Relaxed structures: N

A uniaxial stress strained pure N along [11-20]. Positive strain is tensile. The atoms and the rest of the lattice relaxed, so that the only stress is the imposed one.

N (P63/mmc), relaxed in BEEF-vdW (VASP):
{"group": "P6_3/mmc", "cell": {"a": 3.685, "c": 7.482}, "sites": [["N", "4f", "1/3", "2/3", 0.1757]]}

N (P63/mmc), relaxed in r2SCAN+rVV10 (VASP):
{"group": "P6_3/mmc", "cell": {"a": 3.491, "c": 7.248}, "sites": [["N", "4f", "1/3", "2/3", 0.1736]]}

N (P63/mmc), +1.5% uniaxial strain along [11-20], relaxed in HSE06+D3 (VASP) (doubtful: two programs disagree under rev-vdW-DF2):
{"group": "Cmcm", "cell": {"a": 3.725, "b": 6.325, "c": 7.401}, "sites": [["N", "8f", 0, 0.3312, 0.6755]]}

N (P63/mmc), +1.5% uniaxial strain along [11-20], relaxed in rev-vdW-DF2 (Quantum ESPRESSO) (doubtful: two programs disagree under rev-vdW-DF2):
{"group": "Cmcm", "cell": {"a": 3.739, "b": 6.347, "c": 7.442}, "sites": [["N", "8f", 0, 0.3311, 0.6755]]}

N (P63/mmc), +1.5% uniaxial strain along [11-20], relaxed in r2SCAN+D3(BJ) (VASP) (doubtful: two programs disagree under rev-vdW-DF2):
{"group": "Cmcm", "cell": {"a": 3.585, "b": 6.089, "c": 7.424}, "sites": [["N", "8f", 0, 0.3308, 0.6754]]}

N (P63/mmc), +1.5% uniaxial strain along [11-20], relaxed in BEEF-vdW (VASP):
{"group": "Cmcm", "cell": {"a": 3.74, "b": 6.335, "c": 7.463}, "sites": [["N", "8f", 0, 0.3305, 0.6755]]}

N (P63/mmc), +1.5% uniaxial strain along [11-20], relaxed in LDA (GPAW):
{"group": "Cmcm", "cell": {"a": 3.533, "b": 5.983, "c": 6.816}, "sites": [["N", "8f", 0, 0.3311, 0.6696]]}

N (P63/mmc), +1.5% uniaxial strain along [11-20], relaxed in r2SCAN+rVV10 (VASP):
{"group": "Cmcm", "cell": {"a": 3.543, "b": 6.017, "c": 7.223}, "sites": [["N", "8f", 0, 0.3312, 0.6733]]}

N (P63/mmc), +3% uniaxial strain along [11-20], relaxed in HSE06+D3 (VASP) (doubtful: two programs disagree under rev-vdW-DF2):
{"group": "Cmcm", "cell": {"a": 3.78, "b": 6.279, "c": 7.38}, "sites": [["N", "8f", 0, 0.3285, 0.6753]]}

N (P63/mmc), +3% uniaxial strain along [11-20], relaxed in rev-vdW-DF2 (Quantum ESPRESSO) (doubtful: two programs disagree under rev-vdW-DF2):
{"group": "Cmcm", "cell": {"a": 3.794, "b": 6.297, "c": 7.428}, "sites": [["N", "8f", 0, 0.3285, 0.6754]]}

N (P63/mmc), +3% uniaxial strain along [11-20], relaxed in r2SCAN+D3(BJ) (VASP) (doubtful: two programs disagree under rev-vdW-DF2):
{"group": "Cmcm", "cell": {"a": 3.638, "b": 6.051, "c": 7.406}, "sites": [["N", "8f", 0, 0.3286, 0.6753]]}

N (P63/mmc), +3% uniaxial strain along [11-20], relaxed in BEEF-vdW (VASP):
{"group": "Cmcm", "cell": {"a": 3.796, "b": 6.26, "c": 7.452}, "sites": [["N", "8f", 0, 0.3276, 0.6754]]}

N (P63/mmc), +3% uniaxial strain along [11-20], relaxed in LDA (GPAW):
{"group": "Cmcm", "cell": {"a": 3.586, "b": 5.935, "c": 6.797}, "sites": [["N", "8f", 0, 0.3286, 0.6694]]}

N (P63/mmc), +3% uniaxial strain along [11-20], relaxed in r2SCAN+rVV10 (VASP):
{"group": "Cmcm", "cell": {"a": 3.596, "b": 5.974, "c": 7.204}, "sites": [["N", "8f", 0, 0.3282, 0.6731]]}

N (P63/mmc), +4.5% uniaxial strain along [11-20], relaxed in HSE06+D3 (VASP) (doubtful: two programs disagree under rev-vdW-DF2):
{"group": "Cmcm", "cell": {"a": 3.835, "b": 6.229, "c": 7.357}, "sites": [["N", "8f", 0, 0.3253, 0.6751]]}

N (P63/mmc), +4.5% uniaxial strain along [11-20], relaxed in rev-vdW-DF2 (Quantum ESPRESSO) (doubtful: two programs disagree under rev-vdW-DF2):
{"group": "Cmcm", "cell": {"a": 3.849, "b": 6.251, "c": 7.406}, "sites": [["N", "8f", 0, 0.3252, 0.6752]]}

N (P63/mmc), +4.5% uniaxial strain along [11-20], relaxed in r2SCAN+D3(BJ) (VASP) (doubtful: two programs disagree under rev-vdW-DF2):
{"group": "Cmcm", "cell": {"a": 3.691, "b": 6.005, "c": 7.387}, "sites": [["N", "8f", 0, 0.3255, 0.6751]]}

N (P63/mmc), +4.5% uniaxial strain along [11-20], relaxed in BEEF-vdW (VASP):
{"group": "Cmcm", "cell": {"a": 3.851, "b": 6.206, "c": 7.43}, "sites": [["N", "8f", 0, 0.3242, 0.6752]]}

N (P63/mmc), +4.5% uniaxial strain along [11-20], relaxed in LDA (GPAW):
{"group": "Cmcm", "cell": {"a": 3.638, "b": 5.886, "c": 6.776}, "sites": [["N", "8f", 0, 0.326, 0.6692]]}

N (P63/mmc), +4.5% uniaxial strain along [11-20], relaxed in r2SCAN+rVV10 (VASP):
{"group": "Cmcm", "cell": {"a": 3.648, "b": 5.93, "c": 7.183}, "sites": [["N", "8f", 0, 0.3254, 0.6729]]}

N (P63/mmc), +4.5% uniaxial strain along [11-20], other dimensions held, relaxed in HSE06+D3 (VASP) (doubtful: two programs disagree under rev-vdW-DF2):
{"group": "Cmcm", "cell": {"a": 3.835, "b": 6.356, "c": 7.428}, "sites": [["N", "8f", 0, 0.3282, 0.6758]]}

N (P63/mmc), +4.5% uniaxial strain along [11-20], other dimensions held, relaxed in rev-vdW-DF2 (Quantum ESPRESSO) (doubtful: two programs disagree under rev-vdW-DF2):
{"group": "Cmcm", "cell": {"a": 3.849, "b": 6.38, "c": 7.462}, "sites": [["N", "8f", 0, 0.3292, 0.6757]]}

N (P63/mmc), +4.5% uniaxial strain along [11-20], other dimensions held, relaxed in r2SCAN+D3(BJ) (VASP) (doubtful: two programs disagree under rev-vdW-DF2):
{"group": "Cmcm", "cell": {"a": 3.691, "b": 6.118, "c": 7.443}, "sites": [["N", "8f", 0, 0.3289, 0.6756]]}

N (P63/mmc), +4.5% uniaxial strain along [11-20], other dimensions held, relaxed in BEEF-vdW (VASP):
{"group": "Cmcm", "cell": {"a": 3.851, "b": 6.383, "c": 7.483}, "sites": [["N", "8f", 0, 0.3282, 0.6757]]}

N (P63/mmc), +4.5% uniaxial strain along [11-20], other dimensions held, relaxed in LDA (GPAW):
{"group": "Cmcm", "cell": {"a": 3.638, "b": 6.029, "c": 6.836}, "sites": [["N", "8f", 0, 0.3288, 0.6699]]}

N (P63/mmc), +4.5% uniaxial strain along [11-20], other dimensions held, relaxed in r2SCAN+rVV10 (VASP):
{"group": "Cmcm", "cell": {"a": 3.648, "b": 6.046, "c": 7.247}, "sites": [["N", "8f", 0, 0.3286, 0.6736]]}
